Relaxed structures: Nb5Ni

Films of Nb5Ni were cut with (010) or (100) faces. Each has the bulk's composition, and bare surfaces. Indices refer to the conventional cell of the ordered crystal (Cmmm). On the cubic axes of the simpler crystal in which Ni and Nb aren't told apart, (010) is of the type {110} and (100) is of the type {110}. The in-plane lattice was held at the bulk's, and all atoms relaxed.

Nb5Ni (Cmmm), relaxed in r2SCAN+rVV10:
{"group": "Cmmm", "cell": {"a": 4.559, "b": 13.271, "c": 3.296}, "sites": [["Nb", "2a", 0, 0, 0], ["Nb", "4i", 0, 0.3376, 0], ["Nb", "4j", 0, 0.1627, 0.5], ["Ni", "2c", 0, 0.5, 0.5]]}

The (010) surface of Nb5Ni (Cmmm), 13.2 Å film, relaxed in r2SCAN:
12
Lattice="3.3047 0 0 0 4.573 0 0 0 23.9263" pbc="T T F"
Nb 1.652 2.287 6.432
Nb 0 0 6.662
Nb 0 2.287 8.608
Ni 1.652 0 8.654
Nb 0 0 10.805
Nb 1.652 2.287 10.811
Nb 1.652 0 13.115
Nb 0 2.287 13.122
Nb 0 0 15.318
Ni 1.652 2.287 15.273
Nb 0 2.287 17.264
Nb 1.652 0 17.494

The (010) surface of Nb5Ni (Cmmm), 13.2 Å film, relaxed in PBEsol:
12
Lattice="3.2752 0 0 0 4.5291 0 0 0 23.9263" pbc="T T F"
Nb 1.638 2.265 6.459
Nb 0 0 6.684
Nb 0 2.265 8.623
Ni 1.638 0 8.693
Nb 0 0 10.815
Nb 1.638 2.265 10.817
Nb 1.638 0 13.109
Nb 0 2.265 13.112
Ni 1.638 2.265 15.233
Nb 0 0 15.304
Nb 0 2.265 17.243
Nb 1.638 0 17.467

The (010) surface of Nb5Ni (Cmmm), 13.2 Å film, relaxed in r2SCAN+rVV10:
12
Lattice="3.2961 0 0 0 4.5584 0 0 0 23.9263" pbc="T T F"
Nb 1.648 2.279 6.439
Nb 0 0 6.67
Nb 0 2.279 8.617
Ni 1.648 0 8.664
Nb 0 0 10.807
Nb 1.648 2.279 10.813
Nb 1.648 0 13.113
Nb 0 2.279 13.12
Nb 0 0 15.309
Ni 1.648 2.279 15.263
Nb 0 2.279 17.256
Nb 1.648 0 17.487

The (100) surface of Nb5Ni (Cmmm), 9.1 Å film, relaxed in r2SCAN:
24
Lattice="13.3062 0 0 0 3.3047 0 0 0 19.7901" pbc="T T F"
Nb 4.429 1.652 6.433
Nb 8.877 1.652 6.433
Nb 2.178 0 6.561
Nb 6.653 0 6.634
Nb 11.128 0 6.561
Ni 0 1.652 6.8
Nb 4.493 0 8.705
Nb 8.813 0 8.705
Nb 0 0 8.761
Nb 2.199 1.652 8.771
Ni 6.653 1.652 8.768
Nb 11.107 1.652 8.771
Nb 6.653 0 11.029
Ni 0 1.652 11.022
Nb 4.454 1.652 11.019
Nb 8.852 1.652 11.019
Nb 2.16 0 11.085
Nb 11.146 0 11.085
Ni 6.653 1.652 12.99
Nb 0 0 13.156
Nb 4.475 0 13.229
Nb 8.831 0 13.229
Nb 2.224 1.652 13.357
Nb 11.082 1.652 13.357

The (100) surface of Nb5Ni (Cmmm), 9.1 Å film, relaxed in PBEsol:
24
Lattice="13.2228 0 0 0 3.2752 0 0 0 19.7901" pbc="T T F"
Nb 4.395 1.638 6.457
Nb 8.828 1.638 6.457
Nb 2.164 0 6.582
Nb 11.058 0 6.582
Nb 6.611 0 6.676
Ni 0 1.638 6.812
Nb 4.457 0 8.711
Nb 8.766 0 8.711
Nb 0 0 8.781
Nb 2.18 1.638 8.779
Ni 6.611 1.638 8.795
Nb 11.042 1.638 8.779
Nb 6.611 0 11.009
Ni 0 1.638 10.995
Nb 4.431 1.638 11.011
Nb 8.792 1.638 11.011
Nb 2.155 0 11.079
Nb 11.068 0 11.079
Ni 6.611 1.638 12.979
Nb 0 0 13.114
Nb 4.447 0 13.208
Nb 8.776 0 13.208
Nb 2.217 1.638 13.333
Nb 11.006 1.638 13.333

The (100) surface of Nb5Ni (Cmmm), 9.1 Å film, relaxed in r2SCAN+rVV10:
24
Lattice="13.2698 0 0 0 3.2961 0 0 0 19.7901" pbc="T T F"
Nb 4.413 1.648 6.435
Nb 8.857 1.648 6.435
Nb 2.163 0 6.561
Nb 6.635 0 6.639
Nb 11.107 0 6.561
Ni 0 1.648 6.806
Nb 4.479 0 8.706
Nb 8.791 0 8.706
Nb 0 0 8.773
Nb 2.191 1.648 8.775
Ni 6.635 1.648 8.77
Nb 11.079 1.648 8.775
Nb 6.635 0 11.017
Ni 0 1.648 11.02
Nb 4.444 1.648 11.015
Nb 8.826 1.648 11.015
Nb 2.156 0 11.084
Nb 11.113 0 11.084
Ni 6.635 1.648 12.984
Nb 0 0 13.151
Nb 4.472 0 13.23
Nb 8.798 0 13.23
Nb 2.222 1.648 13.356
Nb 11.048 1.648 13.356
